Relaxed structures: Sc2O3

In Sc2O3, a fraction x of the Sc atoms was replaced by La. Every composition used one cell of 15 atoms with 6 of these sites, and the atoms and the lattice relaxed.

LaSc5O9 (Cm), relaxed in HSE06:
{"group": "Cm", "cell": {"a": 13.768, "b": 3.261, "c": 8.161, "beta": 101.5}, "sites": [["La", "2a", 0.3652, 0.5, 0.511], ["O", "2a", 0.0119, 0, 0.0024], ["O", "2a", 0.0396, 0, 0.6662], ["O", "2a", 0.1223, 0.5, 0.2741], ["O", "2a", 0.1743, 0.5, 0.9661], ["O", "2a", 0.2042, 0.5, 0.6236], ["O", "2a", 0.2697, 0, 0.3665], ["O", "2a", 0.3263, 0, 0.04], ["O", "2a", 0.3778, 0, 0.7463], ["O", "2a", 0.4752, 0.5, 0.3263], ["Sc", "2a", 0.0353, 0.5, 0.8188], ["Sc", "2a", 0.1343, 0, 0.4834], ["Sc", "2a", 0.1848, 0, 0.1316], ["Sc", "2a", 0.3033, 0.5, 0.8723], ["Sc", "2a", 0.4758, 0, 0.1715]]}

LaSc5O9 (Cm), relaxed in PBEsol:
{"group": "Cm", "cell": {"a": 13.698, "b": 3.246, "c": 8.129, "beta": 101.37}, "sites": [["La", "2a", 0.3654, 0.5, 0.5118], ["O", "2a", 0.0112, 0, 0.0021], ["O", "2a", 0.0393, 0, 0.6657], ["O", "2a", 0.1229, 0.5, 0.2741], ["O", "2a", 0.1743, 0.5, 0.9657], ["O", "2a", 0.2041, 0.5, 0.6237], ["O", "2a", 0.27, 0, 0.3662], ["O", "2a", 0.3259, 0, 0.041], ["O", "2a", 0.3775, 0, 0.7468], ["O", "2a", 0.4761, 0.5, 0.3272], ["Sc", "2a", 0.0354, 0.5, 0.8185], ["Sc", "2a", 0.1337, 0, 0.4822], ["Sc", "2a", 0.1849, 0, 0.1314], ["Sc", "2a", 0.3035, 0.5, 0.8724], ["Sc", "2a", 0.4757, 0, 0.1712]]}

La4Sc2O9 (Cm), relaxed in HSE06:
{"group": "Cm", "cell": {"a": 13.183, "b": 3.805, "c": 10.712, "beta": 116.4}, "sites": [["La", "2a", 0.0046, 0.5, 0.7288], ["La", "2a", 0.0095, 0.5, 0.2186], ["La", "2a", 0.1676, 0, 0.5495], ["La", "2a", 0.3238, 0.5, 0.8971], ["O", "2a", 0.034, 0, 0.0812], ["O", "2a", 0.1552, 0.5, 0.9703], ["O", "2a", 0.1583, 0.5, 0.6786], ["O", "2a", 0.2007, 0.5, 0.4182], ["O", "2a", 0.2984, 0, 0.2813], ["O", "2a", 0.3268, 0, 0.0301], ["O", "2a", 0.3472, 0, 0.7641], ["O", "2a", 0.4551, 0.5, 0.5875], ["O", "2a", 0.4874, 0.5, 0.3418], ["Sc", "2a", 0.1879, 0, 0.0723], ["Sc", "2a", 0.3436, 0.5, 0.3807]]}

La4Sc2O9 (Cm), relaxed in PBEsol:
{"group": "Cm", "cell": {"a": 13.061, "b": 3.791, "c": 10.651, "beta": 116.2}, "sites": [["La", "2a", 0.1759, 0, 0.1026], ["La", "2a", 0.3342, 0.5, 0.4503], ["La", "2a", 0.4905, 0, 0.7814], ["La", "2a", 0.4953, 0, 0.2704], ["O", "2a", 0.0124, 0, 0.6593], ["O", "2a", 0.0423, 0, 0.4131], ["O", "2a", 0.1542, 0.5, 0.2364], ["O", "2a", 0.1726, 0.5, 0.9702], ["O", "2a", 0.2009, 0.5, 0.7187], ["O", "2a", 0.2998, 0, 0.5808], ["O", "2a", 0.3417, 0, 0.3209], ["O", "2a", 0.3442, 0, 0.0292], ["O", "2a", 0.4674, 0.5, 0.9195], ["Sc", "2a", 0.1564, 0, 0.6194], ["Sc", "2a", 0.312, 0.5, 0.9277]]}

La4Sc2O9 (Cm), relaxed in r2SCAN:
{"group": "Cm", "cell": {"a": 13.196, "b": 3.82, "c": 10.71, "beta": 116.26}, "sites": [["La", "2a", 0.0048, 0.5, 0.7301], ["La", "2a", 0.0099, 0.5, 0.2179], ["La", "2a", 0.1666, 0, 0.549], ["La", "2a", 0.3239, 0.5, 0.8973], ["O", "2a", 0.0332, 0, 0.0792], ["O", "2a", 0.1565, 0.5, 0.9726], ["O", "2a", 0.1578, 0.5, 0.6787], ["O", "2a", 0.2005, 0.5, 0.4182], ["O", "2a", 0.2985, 0, 0.282], ["O", "2a", 0.3271, 0, 0.0302], ["O", "2a", 0.3462, 0, 0.7633], ["O", "2a", 0.4559, 0.5, 0.5871], ["O", "2a", 0.4869, 0.5, 0.3404], ["Sc", "2a", 0.1885, 0, 0.0731], ["Sc", "2a", 0.3436, 0.5, 0.3808]]}

La4Sc2O9 (Cm), relaxed in HSE12s:
{"group": "Cm", "cell": {"a": 13.153, "b": 3.798, "c": 10.695, "beta": 116.4}, "sites": [["La", "2a", 0.1761, 0, 0.1028], ["La", "2a", 0.3322, 0.5, 0.4504], ["La", "2a", 0.4907, 0, 0.7812], ["La", "2a", 0.4954, 0, 0.2714], ["O", "2a", 0.0128, 0, 0.658], ["O", "2a", 0.0447, 0, 0.4126], ["O", "2a", 0.1528, 0.5, 0.2356], ["O", "2a", 0.1736, 0.5, 0.9698], ["O", "2a", 0.2015, 0.5, 0.7189], ["O", "2a", 0.2991, 0, 0.5819], ["O", "2a", 0.3414, 0, 0.3215], ["O", "2a", 0.345, 0, 0.0299], ["O", "2a", 0.4659, 0.5, 0.9186], ["Sc", "2a", 0.1565, 0, 0.6195], ["Sc", "2a", 0.3123, 0.5, 0.9279]]}

La5ScO9 (Cm), relaxed in HSE06:
{"group": "Cm", "cell": {"a": 13.597, "b": 3.964, "c": 9.325, "beta": 108.0}, "sites": [["La", "2a", 0.0259, 0.5, 0.806], ["La", "2a", 0.1357, 0, 0.5393], ["La", "2a", 0.3159, 0.5, 0.8583], ["La", "2a", 0.3421, 0.5, 0.4432], ["La", "2a", 0.4945, 0, 0.2004], ["O", "2a", 0.0316, 0, 0.0119], ["O", "2a", 0.1552, 0.5, 0.6974], ["O", "2a", 0.1558, 0.5, 0.3889], ["O", "2a", 0.1914, 0.5, 0.018], ["O", "2a", 0.3084, 0, 0.2955], ["O", "2a", 0.3267, 0, 0.6687], ["O", "2a", 0.3313, 0, 0.9973], ["O", "2a", 0.4805, 0.5, 0.3277], ["O", "2a", 0.4955, 0.5, 0.6581], ["Sc", "2a", 0.2095, 0, 0.0894]]}

La2O3 (P-3m1), relaxed in HSE12s:
{"group": "P-3m1", "cell": {"a": 3.913, "c": 6.123}, "sites": [["La", "2d", "1/3", "2/3", 0.7526], ["O", "1a", 0, 0, 0], ["O", "2d", "1/3", "2/3", 0.3546]]}
